Relaxed structures: Mg3Pt12Ag

One point defect at a time was put into Mg3Pt12Ag: Pt vacancy (site 2 of 5); Mg-on-Pt antisite (site 3 of 5). The perfect cell has 32 atoms. Its lattice was held, and the atoms relaxed.

A neutral Pt vacancy (site 2 of 5) in Mg3Pt12Ag (P4/mmm), 32-atom cell, relaxed in r2SCAN:
{"group": "I4/mmm", "cell": {"a": 5.567, "c": 31.535}, "sites": [["Ag", "4c", 0, 0.5, 0], ["Mg", "4d", 0, 0.5, 0.25], ["Mg", "8g", 0, 0.5, 0.1255], ["Pt", "2a", 0, 0, 0], ["Pt", "4e", 0, 0, 0.1259], ["Pt", "4e", 0, 0, 0.2504], ["Pt", "4e", 0, 0, 0.3749], ["Pt", "16m", 0.248, 0.248, 0.4363], ["Pt", "16m", 0.2499, 0.2499, 0.1878]]}

A neutral Pt vacancy (site 2 of 5) in Mg3Pt12Ag (P4/mmm), 32-atom cell, relaxed in PBEsol:
{"group": "I4/mmm", "cell": {"a": 5.538, "c": 31.373}, "sites": [["Ag", "4c", 0, 0.5, 0], ["Mg", "4d", 0, 0.5, 0.25], ["Mg", "8g", 0, 0.5, 0.1253], ["Pt", "2a", 0, 0, 0], ["Pt", "4e", 0, 0, 0.1255], ["Pt", "4e", 0, 0, 0.2503], ["Pt", "4e", 0, 0, 0.3753], ["Pt", "16m", 0.248, 0.248, 0.4368], ["Pt", "16m", 0.2499, 0.2499, 0.1877]]}

A neutral Mg-on-Pt antisite (site 3 of 5) in Mg3Pt12Ag (P4/mmm), 32-atom cell, relaxed in r2SCAN:
{"group": "I4mm", "cell": {"a": 5.567, "c": 31.535}, "sites": [["Ag", "4b", 0, 0.5, 0.2495], ["Mg", "2a", 0, 0, 0.1243], ["Mg", "4b", 0, 0.5, 0.0003], ["Mg", "4b", 0, 0.5, 0.1241], ["Mg", "4b", 0, 0.5, 0.3757], ["Pt", "2a", 0, 0, 0.0008], ["Pt", "2a", 0, 0, 0.2493], ["Pt", "2a", 0, 0, 0.3759], ["Pt", "2a", 0, 0, 0.499], ["Pt", "2a", 0, 0, 0.6242], ["Pt", "2a", 0, 0, 0.7514], ["Pt", "2a", 0, 0, 0.876], ["Pt", "8c", 0.2486, 0.2486, 0.1852], ["Pt", "8c", 0.2494, 0.2494, 0.9379], ["Pt", "8c", 0.2495, 0.2495, 0.0627], ["Pt", "8c", 0.2496, 0.2496, 0.3142]]}

A neutral Mg-on-Pt antisite (site 3 of 5) in Mg3Pt12Ag (P4/mmm), 32-atom cell, relaxed in PBEsol:
{"group": "I4mm", "cell": {"a": 5.538, "c": 31.373}, "sites": [["Ag", "4b", 0, 0.5, 0.2497], ["Mg", "2a", 0, 0, 0.1245], ["Mg", "4b", 0, 0.5, 0.0002], ["Mg", "4b", 0, 0.5, 0.1242], ["Mg", "4b", 0, 0.5, 0.3757], ["Pt", "2a", 0, 0, 0.0008], ["Pt", "2a", 0, 0, 0.2495], ["Pt", "2a", 0, 0, 0.3757], ["Pt", "2a", 0, 0, 0.4989], ["Pt", "2a", 0, 0, 0.6244], ["Pt", "2a", 0, 0, 0.7513], ["Pt", "2a", 0, 0, 0.8757], ["Pt", "8c", 0.249, 0.249, 0.1859], ["Pt", "8c", 0.2494, 0.2494, 0.9377], ["Pt", "8c", 0.2497, 0.2497, 0.3138], ["Pt", "8c", 0.2499, 0.2499, 0.0625]]}
